Computed properties of TiCo2Cu (P4/mmm)

The starting structure is a calculated one from the Alexandria database (agm002383645).

Method
PBEsol: plane-wave DFT (VASP), gave the structure
MACE-MPA-0: machine-learned potential, relaxed for itself
TM: meta-GGA DFT (VASP), at the PBEsol geometry
LDA: plane-wave DFT (our DFT code), relaxed for itself

Computing times, on virtual CPUs of a shared Intel Xeon server
Method | k-points | One run
PBEsol (VASP) | 10×10×11 | not given
LDA (our DFT code) | 10×10×11 | 36 s on 1 CPU
r2SCAN (our DFT code) | 10×10×11 | 71 s on 1 CPU
TM (VASP) | 10×10×11 | not given
RPA@PBEsol (VASP) | n/a | not given
MACE-MPA-0 | n/a | under 1 s on 1 CPU
PBEsol+DMFT (w2dynamics) | 10×10×10 | not given
One run is the wall time to compute the 4-atom cell from scratch, at fixed geometry with those k-points, plus any analysis of its bands, orbitals and charges, which differs between methods. The RPA's time for a cell covers about twenty starts of its program, on the primitive cell and several k-meshes, which count as one run. DMFT's k-points and times are for primitive cells, which can have fewer atoms, and one run covers its bands and all the iterations of its loop.

TM is Tao and Mo's meta-GGA, which comes from an expansion of the density matrix. The density of states is a broadened average over interpolated bands, and can be 20% or more from the value at the Fermi level itself. The spins were started parallel, and another order may lie lower.

Structure
The crystal is tetragonal (P4/mmm). Its primitive cell in POSCAR format:
TiCo2Cu
1.0
3.6808 0 0
0 3.6808 0
0 0 3.3492
Ti Co Cu
1 2 1
Direct
0 0 0
0 0.5 0.5
0.5 0 0.5
0.5 0.5 0

Properties
Property | PBEsol | MACE-MPA-0 | TM | LDA
Formation energy (eV/atom) | −0.243 | −0.210 | n/a | −0.291
Spin moment per atom (μB) | 0.17 | n/a | 0.20 | 0.15
Volume per atom (Å³) | 11.34 | 11.97 | n/a | 10.98
Bulk modulus (GPa) | n/a | 191 | n/a | n/a
Density of states within 0.4 eV of E_F (states/eV per atom) | 0.80 | n/a | 0.56 | 0.89

It has no band gap in PBEsol, and the states at the Fermi level are mainly Co d. The hybrid HSE06 in our DFT code has no result, as its electronic state failed the program's own checks. Dynamical mean-field theory (PBEsol+DMFT in w2dynamics; U = 7.3 eV and J = 0.88 eV on Co d; U = 3.7 eV and J = 0.57 eV on Ti d) describes the paramagnet at 600 K. Such results depend on U and J. The paramagnet is a Fermi liquid. It has a mass enhancement of 1.6 and no large unscreened d moment.

Stability
At 0 K, r2SCAN in our DFT code finds no imaginary vibration at the zone centre. The RPA's numerical error is about 5 meV per atom in a crystal with a clear gap and 15 in one without (40 in a magnetic metal), or at times three times that, so it doesn't resolve smaller differences. Its formation energies count from magnetic elements whose own energies can be 0.1 to 0.2 eV per atom off. In RPA@PBEsol (VASP), at the PBEsol geometry and so with some strain energy, this crystal's formation energy from the elements is −0.125 eV/atom.